Relaxed structures: In2GaAl3P3As3

Films of In2GaAl3P3As3 with (010) faces were cut to different thicknesses. Each has the bulk's composition, and bare surfaces. Indices refer to the conventional cell of the ordered crystal (Cm). On the hexagonal axes of the simpler crystal in which In and Ga aren't told apart, (010) is of the type {11-20}. The in-plane lattice was held at the bulk's, and all atoms relaxed.

In2GaAl3P3As3 (Cm), relaxed in r2SCAN (VASP):
{"group": "Cm", "cell": {"a": 7.0, "b": 12.131, "c": 6.98, "beta": 109.49}, "sites": [["Al", "2a", 0.169, 0.5, 0.0066], ["Al", "4b", 0.1679, 0.1634, 0.0059], ["As", "2a", 0.2917, 0, 0.8706], ["As", "4b", 0.2961, 0.332, 0.8931], ["Ga", "2a", 0.1644, 0, 0.4915], ["In", "4b", 0.1654, 0.3325, 0.4945], ["P", "2a", 0.3045, 0.5, 0.366], ["P", "4b", 0.2808, 0.1574, 0.3642]]}

The (010) surface of In2GaAl3P3As3 (Cm), 6.1 Å film, relaxed in r2SCAN (VASP):
12
Lattice="6.9797 0.001 0 -2.3365 6.5983 0 0 0 17.0699" pbc="T T F"
As 5.943 0.863 6.286
P 1.128 4.022 6.407
In 1.271 6.489 6.825
Al -0.962 3.183 6.935
Al 6.819 0.178 8.535
P 2.072 1.005 8.535
Ga 2.067 3.401 8.535
As 4.468 4.248 8.535
Al -0.962 3.183 10.135
In 1.271 6.489 10.245
P 1.128 4.022 10.663
As 5.943 0.863 10.784

The (010) surface of In2GaAl3P3As3 (Cm), 6.1 Å film, relaxed in PBEsol (Quantum ESPRESSO):
12
Lattice="6.9638 0.0001 0 -2.3321 6.5852 0 0 0 17.0699" pbc="T T F"
As 5.937 0.853 6.27
P 1.137 4.008 6.396
In 1.273 6.47 6.846
Al -0.957 3.175 6.955
Al 6.785 0.195 8.535
P 2.063 1.007 8.535
Ga 2.047 3.402 8.535
As 4.441 4.251 8.535
Al -0.957 3.175 10.115
In 1.273 6.47 10.224
P 1.137 4.008 10.674
As 5.937 0.853 10.8

The (010) surface of In2GaAl3P3As3 (Cm), 12.1 Å film, relaxed in r2SCAN (VASP):
24
Lattice="6.9797 0.001 0 -2.3365 6.5983 0 0 0 23.1269" pbc="T T F"
As 5.991 0.831 6.279
P 1.165 3.991 6.391
In 1.369 6.424 6.938
Al -0.881 3.118 7.023
Al 6.932 0.091 8.434
Ga 2.182 3.332 8.423
As 4.535 4.192 8.548
P 2.15 0.96 8.552
P 1.042 4.099 10.39
As 5.866 0.902 10.53
Al 5.776 3.365 10.549
In 3.377 0.044 10.616
In 2.209 3.343 12.511
Al 6.945 0.066 12.578
As 4.698 4.201 12.597
P 2.211 0.8 12.737
As 5.703 0.893 14.579
P 0.982 4.259 14.574
Ga 3.35 0.033 14.704
Al 5.763 3.39 14.693
Al -2.049 6.417 16.104
In 2.537 3.125 16.189
P 2.333 0.692 16.736
As 4.823 4.13 16.848

The (010) surface of In2GaAl3P3As3 (Cm), 12.1 Å film, relaxed in PBEsol (Quantum ESPRESSO):
24
Lattice="6.9638 0.0001 0 -2.3321 6.5852 0 0 0 23.1269" pbc="T T F"
As 5.983 0.824 6.259
P 1.172 3.981 6.395
In 1.381 6.404 6.977
Al -0.87 3.102 7.065
Al 6.911 0.094 8.424
Ga 2.168 3.325 8.435
P 2.146 0.959 8.564
As 4.511 4.188 8.564
P 1.039 4.095 10.395
As 5.847 0.901 10.519
In 3.365 0.043 10.619
Al 5.758 3.364 10.557
In 2.199 3.336 12.508
Al 6.924 0.072 12.57
As 4.681 4.194 12.608
P 2.205 0.802 12.732
As 5.677 0.896 14.562
P 0.98 4.251 14.563
Ga 3.334 0.032 14.692
Al 5.745 3.387 14.703
In 2.547 3.111 16.149
Al -2.036 6.395 16.062
P 2.338 0.688 16.732
As 4.817 4.116 16.868

The (010) surface of In2GaAl3P3As3 (Cm), 18.2 Å film, relaxed in r2SCAN (VASP):
36
Lattice="6.9797 0.001 0 -2.3365 6.5983 0 0 0 29.1839" pbc="T T F"
As 6.017 0.813 6.276
P 1.193 3.974 6.39
In 1.392 6.409 6.925
Al -0.856 3.102 7.012
Al 6.953 0.074 8.436
Ga 2.204 3.319 8.429
P 2.172 0.945 8.537
As 4.56 4.175 8.537
P 1.074 4.079 10.403
As 5.892 0.881 10.538
Al -1.172 3.343 10.529
In 3.403 0.024 10.588
In 2.236 3.33 12.544
Al 6.962 0.045 12.599
As 4.714 4.19 12.563
P 2.218 0.793 12.694
Ga 3.386 0.013 14.592
As 5.734 0.857 14.592
Al -1.17 3.344 14.592
P 1.022 4.239 14.592
P 2.218 0.793 16.49
Al 6.962 0.045 16.585
In 2.236 3.33 16.64
As 4.714 4.19 16.621
In 3.403 0.024 18.596
As 5.892 0.881 18.646
Al -1.172 3.343 18.654
P 1.074 4.079 18.781
P 2.172 0.945 20.647
As 4.56 4.175 20.647
Al 6.953 0.074 20.748
Ga 2.204 3.319 20.755
Al -0.856 3.102 22.172
In 1.392 6.409 22.259
P 1.193 3.974 22.794
As 6.017 0.813 22.908

The (010) surface of In2GaAl3P3As3 (Cm), 18.2 Å film, relaxed in PBEsol (Quantum ESPRESSO):
36
Lattice="6.9638 0.0001 0 -2.3321 6.5852 0 0 0 29.1839" pbc="T T F"
As 6.011 0.803 6.264
P 1.2 3.963 6.396
In 1.403 6.388 6.969
Al -0.844 3.086 7.055
Al 6.933 0.078 8.435
Ga 2.19 3.312 8.441
P 2.168 0.944 8.554
As 4.536 4.171 8.553
P 1.072 4.073 10.412
As 5.874 0.879 10.537
Al -1.174 3.341 10.535
In 3.392 0.022 10.597
In 2.225 3.324 12.546
Al 6.945 0.049 12.6
As 4.697 4.182 12.568
P 2.215 0.795 12.696
Ga 3.375 0.012 14.592
As 5.715 0.854 14.592
Al -1.167 3.337 14.592
P 1.023 4.23 14.592
P 2.215 0.795 16.487
Al 6.945 0.049 16.584
In 2.225 3.324 16.637
As 4.697 4.182 16.615
In 3.392 0.022 18.587
As 5.874 0.879 18.647
Al -1.174 3.341 18.649
P 1.072 4.073 18.772
P 2.168 0.944 20.63
As 4.536 4.171 20.631
Al 6.933 0.078 20.749
Ga 2.19 3.312 20.742
Al -0.844 3.086 22.129
In 1.403 6.388 22.215
P 1.2 3.963 22.788
As 6.011 0.803 22.92
